Relaxed structures: FeSe

Hydrostatic pressure was applied to FeSe. The atoms and the lattice relaxed at each pressure.

FeSe (Cmme), at 1 GPa, spin-polarized, relaxed in rev-vdW-DF2 (VASP):
{"group": "Cmme", "cell": {"a": 5.063, "b": 5.159, "c": 5.464}, "sites": [["Fe", "4a", 0.25, 0, 0], ["Se", "4g", 0, 0.25, 0.7321]]}

FeSe (Cmme), at 1 GPa, spin-polarized, relaxed in LDA (CP2K):
{"group": "Cmme", "cell": {"a": 4.973, "b": 5.072, "c": 5.441}, "sites": [["Fe", "4a", 0.25, 0, 0], ["Se", "4g", 0, 0.25, 0.7308]]}

FeSe (Cmme), at 2 GPa, spin-polarized, relaxed in rev-vdW-DF2 (VASP):
{"group": "Cmme", "cell": {"a": 5.043, "b": 5.141, "c": 5.384}, "sites": [["Fe", "4a", 0.25, 0, 0], ["Se", "4g", 0, 0.25, 0.728]]}

FeSe (Cmme), at 2 GPa, spin-polarized, relaxed in LDA (CP2K):
{"group": "Cmme", "cell": {"a": 4.953, "b": 5.056, "c": 5.365}, "sites": [["Fe", "4a", 0.25, 0, 0], ["Se", "4g", 0, 0.25, 0.7267]]}

FeSe (Cmme), at 4 GPa, spin-polarized, relaxed in rev-vdW-DF2 (VASP):
{"group": "Cmme", "cell": {"a": 5.008, "b": 5.11, "c": 5.266}, "sites": [["Fe", "4a", 0.25, 0, 0], ["Se", "4g", 0, 0.25, 0.7218]]}

FeSe (Cmme), at 4 GPa, spin-polarized, relaxed in LDA (CP2K):
{"group": "Cmme", "cell": {"a": 4.919, "b": 5.025, "c": 5.254}, "sites": [["Fe", "4a", 0.25, 0, 0], ["Se", "4g", 0, 0.25, 0.7204]]}
